Tetragonal YPtZnAl2 from first principles

The starting structure is a calculated one from the Open Quantum Materials Database.

Structure relaxed by r2SCAN in our DFT code. Relaxed separately: PBEsol (our DFT code) and the machine-learned potential PET-MAD-S 1.6.

Computing times, on virtual CPUs of a shared AMD EPYC server
Method | k-points | One run
r2SCAN (our DFT code) | 9×9×9 | 37 s on 1 CPU
r2SCAN (VASP) | 9×9×9 | not given
PBEsol (our DFT code) | 9×9×9 | 20 s on 1 CPU
TM (VASP) | 9×9×9 | not given
r2SCAN+SOC (our DFT code) | 9×9×9 | 1.7 min on 1 CPU
HSE06 (our DFT code) | 9×9×9 | 1.7 min on 6 CPUs
PET-MAD-S 1.6 | n/a | under 1 s on 1 CPU
One run is the wall time to compute the 5-atom cell from scratch, at fixed geometry with those k-points, plus any analysis of its bands, orbitals and charges, which differs between methods.

The density of states is a broadened average over interpolated bands, and can be 20% or more from the value at the Fermi level itself.

data_YPtZnAl2
_symmetry_space_group_name_H-M 'I4mm'
_symmetry_Int_Tables_number 107
_cell_length_a 4.108
_cell_length_b 4.108
_cell_length_c 10.928
_cell_angle_alpha 90
_cell_angle_beta 90
_cell_angle_gamma 90
loop_
_atom_site_label
_atom_site_fract_x
_atom_site_fract_y
_atom_site_fract_z
Al1 0 0.5 0.2533
Zn1 0 0 0.3975
Y1 0 0 0.9989
Pt1 0 0 0.6252

At 0 K, PBEsol finds no imaginary vibration at the zone centre.

Formation energy (eV/atom): r2SCAN gives −0.851, PBEsol gives −0.767, PET-MAD-S 1.6 gives −0.848
Volume per atom (Å³): r2SCAN gives 18.44, PBEsol gives 18.16, PET-MAD-S 1.6 gives 18.39
Bulk modulus (GPa): PBEsol gives 107, PET-MAD-S 1.6 gives 97
Density of states at E_F (states/eV per atom): r2SCAN gives 0.46, PBEsol gives 0.50
Shear modulus (GPa): PBEsol gives 38, PET-MAD-S 1.6 gives 29
Debye temperature from elasticity (K): PBEsol gives 289, PET-MAD-S 1.6 gives 252
Highest phonon at Γ (cm⁻¹): PBEsol gives 336, PET-MAD-S 1.6 gives 335

It has no band gap in r2SCAN. It has none in HSE06 either.